Relaxed structures: TlPbI2Br

Hydrostatic pressure was applied to TlPbI2Br. The atoms and the lattice relaxed at each pressure.

TlPbI2Br (Pmmm), unstable to distortion according to a learned potential, relaxed in r2SCAN (VASP):
{"group": "Pmmm", "cell": {"a": 4.418, "b": 5.748, "c": 8.484}, "sites": [["Br", "1f", 0.5, 0.5, 0], ["I", "2q", 0, 0, 0.2806], ["Pb", "1b", 0.5, 0, 0], ["Tl", "1h", 0.5, 0.5, 0.5]]}

TlPbI2Br (Pmmm), unstable to distortion according to a learned potential, relaxed in PBEsol (VASP):
{"group": "Pmmm", "cell": {"a": 4.299, "b": 5.673, "c": 8.348}, "sites": [["Br", "1f", 0.5, 0.5, 0], ["I", "2q", 0, 0, 0.2847], ["Pb", "1b", 0.5, 0, 0], ["Tl", "1h", 0.5, 0.5, 0.5]]}

TlPbI2Br (Pmmm), at 0.5 GPa, relaxed in r2SCAN (VASP):
{"group": "Pmmm", "cell": {"a": 4.345, "b": 5.71, "c": 8.444}, "sites": [["Br", "1f", 0.5, 0.5, 0], ["I", "2q", 0, 0, 0.2828], ["Pb", "1b", 0.5, 0, 0], ["Tl", "1h", 0.5, 0.5, 0.5]]}

TlPbI2Br (Pmmm), at 0.5 GPa, relaxed in PBEsol (VASP):
{"group": "Pmmm", "cell": {"a": 4.225, "b": 5.637, "c": 8.322}, "sites": [["Br", "1f", 0.5, 0.5, 0], ["I", "2q", 0, 0, 0.2869], ["Pb", "1b", 0.5, 0, 0], ["Tl", "1h", 0.5, 0.5, 0.5]]}

TlPbI2Br (Pmmm), at 1 GPa, relaxed in r2SCAN (VASP):
{"group": "Pmmm", "cell": {"a": 4.281, "b": 5.677, "c": 8.412}, "sites": [["Br", "1f", 0.5, 0.5, 0], ["I", "2q", 0, 0, 0.2847], ["Pb", "1b", 0.5, 0, 0], ["Tl", "1h", 0.5, 0.5, 0.5]]}

TlPbI2Br (Pmmm), at 1 GPa, relaxed in PBEsol (VASP):
{"group": "Pmmm", "cell": {"a": 4.161, "b": 5.605, "c": 8.298}, "sites": [["Br", "1f", 0.5, 0.5, 0], ["I", "2q", 0, 0, 0.2887], ["Pb", "1b", 0.5, 0, 0], ["Tl", "1h", 0.5, 0.5, 0.5]]}

TlPbI2Br (Pmmm), at 1.5 GPa, relaxed in r2SCAN (VASP):
{"group": "Pmmm", "cell": {"a": 4.223, "b": 5.646, "c": 8.385}, "sites": [["Br", "1f", 0.5, 0.5, 0], ["I", "2q", 0, 0, 0.2863], ["Pb", "1b", 0.5, 0, 0], ["Tl", "1h", 0.5, 0.5, 0.5]]}

TlPbI2Br (Pmmm), at 1.5 GPa, relaxed in PBEsol (VASP):
{"group": "Pmmm", "cell": {"a": 4.105, "b": 5.577, "c": 8.277}, "sites": [["Br", "1f", 0.5, 0.5, 0], ["I", "2q", 0, 0, 0.2903], ["Pb", "1b", 0.5, 0, 0], ["Tl", "1h", 0.5, 0.5, 0.5]]}

TlPbI2Br (Pmmm), at 2 GPa, relaxed in r2SCAN (VASP):
{"group": "Pmmm", "cell": {"a": 4.171, "b": 5.619, "c": 8.36}, "sites": [["Br", "1f", 0.5, 0.5, 0], ["I", "2q", 0, 0, 0.2877], ["Pb", "1b", 0.5, 0, 0], ["Tl", "1h", 0.5, 0.5, 0.5]]}

TlPbI2Br (Pmmm), at 2 GPa, relaxed in PBEsol (VASP):
{"group": "Pmmm", "cell": {"a": 4.055, "b": 5.551, "c": 8.258}, "sites": [["Br", "1f", 0.5, 0.5, 0], ["I", "2q", 0, 0, 0.2916], ["Pb", "1b", 0.5, 0, 0], ["Tl", "1h", 0.5, 0.5, 0.5]]}
